Computed properties of W2Mo2Se7Te (P3m1)

The starting structure is that of WSe2 (P6_3/mmc), with 1/8 of the Se replaced by Te and 1/2 of the W replaced by Mo in one ordered arrangement.

GPAW relaxed the cell in PBE+D3(BJ), with GPAW's PBE PAW data sets, plane waves to 500 eV, Gaussian smearing of 0.1 eV, D3(BJ) dispersion.

Computing times, on virtual CPUs of a shared server
Method | k-points | One run
PBE+D3(BJ) (GPAW) | 11×11×1 | 63 s on 8 CPUs
One run is the wall time to compute the 12-atom cell from scratch, at fixed geometry with those k-points, plus any analysis of its bands, orbitals and charges, which differs between methods.

Spin-orbit coupling is left out of the properties listed below, though the crystal holds Te and W. In PBE+D3(BJ), the conduction edge lies off the points of symmetry and was only roughly located, which at times puts the electron mass 10% or more off.

Property | PBE+D3(BJ)
Band gap (eV) | 0.59
Formation energy (eV/atom) | −0.552
Volume per atom (Å³) | 20.23
Harmonic-mean electron mass (m_e) | 0.550
Harmonic-mean hole mass (m_e) | 1.28

In PBE+D3(BJ) the gap is indirect; the valence edge is mainly Mo d, W d and Se p; the conduction edge is mainly Mo d and W d. The tight-binding model GFN1-xTB disagrees on the harmonic-mean hole mass, giving 0.73 m_e.

The crystal is trigonal (P3m1). Its primitive cell in POSCAR format:
W2Mo2Se7Te
1.0
3.3025 0 0
-1.6513 2.8601 0
0 0 25.702
Se Mo Te W
7 2 1 2
Direct
0.3333 0.6667 0.4393
0.6667 0.3333 0.1918
0.3333 0.6667 0.3089
0.6667 0.3333 0.0623
0.3333 0.6667 0.9457
0.6667 0.3333 0.6859
0.6667 0.3333 0.5564
0.3333 0.6667 0.1271
0.3333 0.6667 0.6212
0.3333 0.6667 0.8064
0.6667 0.3333 0.3741
0.6667 0.3333 0.8809

Mo has 6 Se at 2.53 Å.